Relaxed structures: TaNbCr4

Superlattices of TaNbCr4 and TaNbV4 were built with (001) interfaces. Each has n planes of Cr and then n of V, and n was varied. Each stands free: its atoms and lattice relaxed, so the two kinds of layer share one in-plane lattice. The two pure crystals are given unstrained, in the same structure.

TaNbCr4 (F-43m), relaxed in OFR2 (VASP):
{"group": "F-43m", "cell": {"a": 6.857}, "sites": [["Cr", "16e", 0.125, 0.125, 0.875], ["Nb", "4c", 0.25, 0.25, 0.25], ["Ta", "4b", 0, 0, 0.5]]}

TaNbV2Cr2 (Imm2), 1 + 1 superlattice, relaxed in PBEsol (VASP):
{"group": "Imm2", "cell": {"a": 4.887, "b": 4.972, "c": 6.942}, "sites": [["Cr", "4c", 0.2499, 0.5, 0.375], ["Nb", "2b", 0, 0.5, 0.7489], ["Ta", "2a", 0, 0, 0.5013], ["V", "4d", 0, 0.2499, 0.125]]}

TaNbV2Cr2 (Imm2), 1 + 1 superlattice, relaxed in OFR2 (VASP):
{"group": "Imm2", "cell": {"a": 4.88, "b": 4.998, "c": 6.949}, "sites": [["Cr", "4c", 0.2499, 0.5, 0.375], ["Nb", "2b", 0, 0.5, 0.7488], ["Ta", "2a", 0, 0, 0.5013], ["V", "4d", 0, 0.25, 0.125]]}

TaNbV2Cr2 (P-4m2), 2 + 2 superlattice, relaxed in PBEsol (VASP):
{"group": "P-4m2", "cell": {"a": 4.925, "c": 6.953}, "sites": [["Cr", "4j", 0, 0.2473, 0.3795], ["Nb", "1a", 0, 0, 0], ["Nb", "1c", 0.5, 0.5, 0.5], ["Ta", "2g", 0, 0.5, 0.7467], ["V", "4k", 0.2479, 0.5, 0.1298]]}

TaNbV2Cr2 (P-4m2), 2 + 2 superlattice, relaxed in OFR2 (VASP):
{"group": "P-4m2", "cell": {"a": 4.934, "c": 6.956}, "sites": [["Cr", "4j", 0, 0.2465, 0.3805], ["Nb", "1a", 0, 0, 0], ["Nb", "1c", 0.5, 0.5, 0.5], ["Ta", "2g", 0, 0.5, 0.7471], ["V", "4k", 0.2477, 0.5, 0.1307]]}

TaNbV4 (F-43m), relaxed in r2SCAN (VASP):
{"group": "F-43m", "cell": {"a": 7.118}, "sites": [["Nb", "4c", 0.25, 0.25, 0.25], ["Ta", "4b", 0, 0, 0.5], ["V", "16e", 0.1251, 0.1251, 0.8749]]}

TaNbV4 (F-43m), relaxed in OFR2 (VASP):
{"group": "F-43m", "cell": {"a": 7.082}, "sites": [["Nb", "4c", 0.25, 0.25, 0.25], ["Ta", "4b", 0, 0, 0.5], ["V", "16e", 0.1251, 0.1251, 0.8749]]}
